Ge3S2SeTe3 (R3)

This crystal was built from Hf3S2SeTe3 (R3; itself made from HfSTe by substitution) by replacing Hf by Ge.

Structure relaxed by rVV10 in our DFT code. Also run on that structure: the hybrid HSE06 (our DFT code) and the hybrid HISS (our DFT code). Relaxed separately: r2SCAN+rVV10 (our DFT code).

Computing times, on virtual CPUs of a shared AMD EPYC server
Method | k-points | One run
rVV10 (our DFT code) | 6×6×6 | 1.7 min on 1 CPU
r2SCAN+rVV10 (our DFT code) | 6×6×6 | 76 s on 1 CPU
mBEEF (VASP) | 6×6×6 | not given
HISS (our DFT code) | 6×6×6 | 2.4 min on 8 CPUs
HSE06 (our DFT code) | 6×6×6 | 93 s on 8 CPUs
One run is the wall time to compute the 9-atom cell from scratch, at fixed geometry with those k-points, plus any analysis of its bands, orbitals and charges, which differs between methods.

A machine-learned potential finds that this structure, once disturbed, distorts and gains at least 23 meV per atom. The formation energy's elemental references include the S8 molecule. HSE06 tends to make a metal's bands too wide and its moments too large, so a GGA is often nearer to measurement. HISS tends to make a metal's bands too wide and its moments too large, so a GGA is often nearer to measurement. HISS is a doubly range-separated hybrid on PBE, with exact exchange only at middle range. The density of states is a broadened average over interpolated bands, and can be 20% or more from the value at the Fermi level itself. The geometry comes from the rVV10 functional, which tends to make lattice constants too large, by up to about 3%.

The crystal is trigonal (R3). Its primitive cell in fractional coordinates:
a, b, c = 8.009, 8.009, 8.009 Å; α, β, γ = 46.02°, 46.02°, 46.02°
S 0.7442 0.7442 0.7442
S 0.0798 0.0798 0.0798
Se 0.4295 0.4295 0.4295
Te 0.6354 0.8251 0.227
Te 0.227 0.6354 0.8251
Te 0.8251 0.227 0.6354
Ge 0.3507 0.0234 0.685
Ge 0.0234 0.685 0.3507
Ge 0.685 0.3507 0.0234

At 0 K, rVV10 finds it unstable, with imaginary vibration at the zone centre (down to 58i cm⁻¹).

Formation energy (eV/atom): rVV10 gives −0.096, r2SCAN+rVV10 gives −0.043
Volume per atom (Å³): rVV10 gives 26.96, r2SCAN+rVV10 gives 25.35
Density of states at E_F (states/eV per atom): rVV10 gives 0.49, HSE06 gives 0.39, r2SCAN+rVV10 gives 0.42, HISS gives 0.37
Highest phonon at Γ (cm⁻¹): rVV10 gives 303, r2SCAN+rVV10 gives 328

It has no band gap in rVV10. It has none in HISS or HSE06 either.